Magnetic moments of ScFe10Si2 (Immm)

The starting structure is Materials Project mp-1219497.

Method
VASP relaxed the atoms and the lattice in PBE, with PBE PAW potentials (Si, Sc_sv, Fe_pv), a 520 eV cutoff, Gaussian smearing of 0.1 eV and 6×6×6 k-points along the computed cell's own vectors. The spins are collinear and spin–orbit coupling is left out, so no moment has an orbital part. An atom's moment is the part within a sphere round it, so the atoms' moments needn't add up to the cell's. In a test, such moments on V to Ni lay typically 0.2 to 0.4 μB from measured ordered moments. In a test, a search of spin orders like the one below ended with antiparallel spins for three in four known antiferromagnets, and with parallel ones for seven in eight ferromagnets.

Computing times, on virtual CPUs of a shared Intel Xeon server
Method | k-points | Work | Runs | Total CPU time
PBE (VASP) | 6×6×6 | 1 cell of 13 atoms, relaxed | 6 | 40 h
A total includes any relaxation, mostly from another method's geometry, and further runs for band edges, spin states, other properties or references, whose cells and meshes can differ.

The PBE formation energy is against the pure elements, each relaxed by the same method, and has no fitted corrections. In a test on known compounds, such values lay typically 0.05 eV per atom from measured enthalpies, and over 0.18 in one case of ten. It doesn't show whether the crystal is stable against other compounds.

Structure
The crystal is orthorhombic, Immm (No. 71), with a = 4.717 Å, b = 8.182 Å, c = 8.260 Å. These and the sites are of the conventional cell, and the computed one has 13 atoms.

Element | Site | Position | Spin moment in PBE (μB)
Si | 4j | 1/2, 0, 0.2312 | −0.09
Sc | 2a | 0, 0, 0 | −0.32
Fe | 4i | 0, 0, 0.3605 | 2.33
Fe | 4g | 0, 0.3514, 0 | 2.37
Fe | 4h | 1/2, 0.2007, 0 | 2.09
Fe | 8k | 1/4, 1/4, 1/4 | 1.86

Results
Net spin moment of the 13-atom cell: PBE gives 20.00 μB
Formation energy: PBE gives −0.251 eV/atom
Volume: PBE gives 12.26 Å³ per atom

In PBE the state given has parallel spins, and no gap or one of under 0.1 eV. Its spins started with sizes of 3 μB on Fe. The crystal was first relaxed from a start with parallel spins, and two other patterns of signs were then tried at that geometry. The first state is the one given. The nearest other had antiparallel spins that cancel, and lay 40 meV per atom of Fe above it. An order that wasn't tried may lie lower. The relaxation kept the symmetry of the atoms and their starting spins. Any distortions of under 0.02 Å were then averaged out.